Relaxed structures: Cd2AsCl

Films of Cd2AsCl with (11-20) faces were cut to different thicknesses. Each has the bulk's composition, and bare surfaces. Indices refer to the conventional cell of the ordered crystal (R3m). The in-plane lattice was held at the bulk's, and all atoms relaxed.

The (11-20) surface of Cd2AsCl (R3m), 4.4 Å film, relaxed in PBEsol (GPAW):
8
Lattice="7.2638 -0.0002 0 -2.6687 7.1441 0 0 0 15.2015" pbc="T T F"
As 1.154 4.632 5.946
Cd -0.956 3.696 6.913
Cl 5.728 1.17 7.003
Cd 0.781 6.576 7.543
Cd 2.116 3.004 7.659
Cl 4.394 4.742 8.199
Cd 0.378 0.124 8.288
As 2.489 1.06 9.255

The (11-20) surface of Cd2AsCl (R3m), 6.6 Å film, relaxed in PBEsol (GPAW):
12
Lattice="7.2638 -0.0002 0 -2.6687 7.1441 0 0 0 17.403" pbc="T T F"
As 1.435 4.608 6.164
Cl 5.658 1.007 6.828
Cd -0.533 3.219 6.79
Cd 0.413 6.714 7.092
Cd 7.242 0.011 8.702
As 2.154 1.31 8.702
Cd 1.968 4.093 8.702
Cl 4.745 4.567 8.702
Cd 0.413 6.714 10.311
Cl 5.658 1.007 10.575
Cd -0.533 3.219 10.613
As 1.435 4.608 11.239

The (11-20) surface of Cd2AsCl (R3m), 8.8 Å film, relaxed in PBEsol (GPAW):
16
Lattice="7.2638 -0.0002 0 -2.6687 7.1441 0 0 0 19.6045" pbc="T T F"
As 1.213 4.467 5.925
Cd -0.888 3.542 6.928
Cl 5.742 1.074 7.167
Cd 0.657 6.489 7.325
Cd 1.967 3.498 8.246
Cl 4.61 4.599 8.607
Cd 0.202 0.277 8.825
As 2.58 1.056 9.028
As 1.246 4.628 10.576
Cd -1.132 3.849 10.78
Cl 5.944 1.027 10.998
Cd 0.633 7.071 11.359
Cd 1.991 2.917 12.279
Cl 4.408 4.646 12.437
Cd -2.223 7.115 12.677
As 2.547 0.895 13.68
